Relaxed structures: ScGa2AlN4

One point defect at a time was put into ScGa2AlN4: Al vacancy; Sc vacancy. The perfect cell has 32 atoms. Its lattice was held, and the atoms relaxed.

ScGa2AlN4 (Cmmm), relaxed in r2SCAN+D3(BJ)-ATM:
{"group": "Cmmm", "cell": {"a": 6.006, "b": 8.443, "c": 3.01}, "sites": [["Al", "2c", 0, 0.5, 0.5], ["Ga", "4e", 0.25, 0.25, 0], ["N", "4g", 0.2358, 0.5, 0], ["N", "4j", 0, 0.2608, 0.5], ["Sc", "2d", 0, 0, 0.5]]}

A neutral Al vacancy in ScGa2AlN4 (Cmmm), 32-atom cell, relaxed in r2SCAN:
{"group": "Fmmm", "cell": {"a": 6.035, "b": 12.042, "c": 16.923}, "sites": [["Al", "4a", 0, 0, 0], ["Al", "8c", 0, 0.25, 0.25], ["Ga", "32p", 0.2448, 0.1219, 0.3784], ["N", "8i", 0, 0, 0.119], ["N", "8i", 0, 0, 0.3733], ["N", "16k", 0.25, 0.1326, 0.25], ["N", "16m", 0, 0.2467, 0.3696], ["N", "16o", 0.2225, 0.1243, 0], ["Sc", "8h", 0, 0.2334, 0.5], ["Sc", "8i", 0, 0, 0.247]]}

A neutral Al vacancy in ScGa2AlN4 (Cmmm), 32-atom cell, relaxed in PBEsol:
{"group": "Fmmm", "cell": {"a": 6.031, "b": 12.022, "c": 16.909}, "sites": [["Al", "4b", 0, 0, 0.5], ["Al", "8c", 0, 0.25, 0.25], ["Ga", "32p", 0.2447, 0.1221, 0.1216], ["N", "8i", 0, 0, 0.1268], ["N", "8i", 0, 0, 0.3811], ["N", "16k", 0.25, 0.1322, 0.25], ["N", "16m", 0, 0.2472, 0.1304], ["N", "16o", 0.223, 0.1247, 0.5], ["Sc", "8h", 0, 0.2333, 0], ["Sc", "8i", 0, 0, 0.2532]]}

A neutral Al vacancy in ScGa2AlN4 (Cmmm), 32-atom cell, relaxed in r2SCAN+D3(BJ)-ATM:
{"group": "Fmmm", "cell": {"a": 6.02, "b": 12.012, "c": 16.886}, "sites": [["Al", "4b", 0, 0, 0.5], ["Al", "8c", 0, 0.25, 0.25], ["Ga", "32p", 0.2452, 0.122, 0.1217], ["N", "8i", 0, 0, 0.1264], ["N", "8i", 0, 0, 0.3809], ["N", "16k", 0.25, 0.1327, 0.25], ["N", "16m", 0, 0.2469, 0.1304], ["N", "16o", 0.2221, 0.1242, 0.5], ["Sc", "8h", 0, 0.2329, 0], ["Sc", "8i", 0, 0, 0.2528]]}

A neutral Sc vacancy in ScGa2AlN4 (Cmmm), 32-atom cell, relaxed in r2SCAN:
{"group": "Fmmm", "cell": {"a": 6.035, "b": 12.042, "c": 16.923}, "sites": [["Al", "8h", 0, 0.2428, 0], ["Al", "8i", 0, 0, 0.2521], ["Ga", "32p", 0.2392, 0.1209, 0.1196], ["N", "8i", 0, 0, 0.1354], ["N", "8i", 0, 0, 0.3707], ["N", "16k", 0.25, 0.1179, 0.25], ["N", "16m", 0, 0.2477, 0.1193], ["N", "16o", 0.2423, 0.1373, 0.5], ["Sc", "4b", 0, 0, 0.5], ["Sc", "8c", 0, 0.25, 0.25]]}

A neutral Sc vacancy in ScGa2AlN4 (Cmmm), 32-atom cell, relaxed in PBEsol:
{"group": "Fmmm", "cell": {"a": 6.031, "b": 12.022, "c": 16.909}, "sites": [["Al", "8h", 0, 0.243, 0], ["Al", "8i", 0, 0, 0.2523], ["Ga", "32p", 0.2398, 0.1211, 0.1198], ["N", "8i", 0, 0, 0.1356], ["N", "8i", 0, 0, 0.3707], ["N", "16k", 0.25, 0.1184, 0.25], ["N", "16m", 0, 0.2484, 0.1195], ["N", "16o", 0.2422, 0.1368, 0.5], ["Sc", "4b", 0, 0, 0.5], ["Sc", "8c", 0, 0.25, 0.25]]}

A neutral Sc vacancy in ScGa2AlN4 (Cmmm), 32-atom cell, relaxed in r2SCAN+D3(BJ)-ATM:
{"group": "Fmmm", "cell": {"a": 6.02, "b": 12.012, "c": 16.886}, "sites": [["Al", "8h", 0, 0.2428, 0], ["Al", "8i", 0, 0, 0.2521], ["Ga", "32p", 0.2395, 0.1209, 0.1197], ["N", "8i", 0, 0, 0.1353], ["N", "8i", 0, 0, 0.3706], ["N", "16k", 0.25, 0.1178, 0.25], ["N", "16m", 0, 0.248, 0.1193], ["N", "16o", 0.2426, 0.1371, 0.5], ["Sc", "4b", 0, 0, 0.5], ["Sc", "8c", 0, 0.25, 0.25]]}
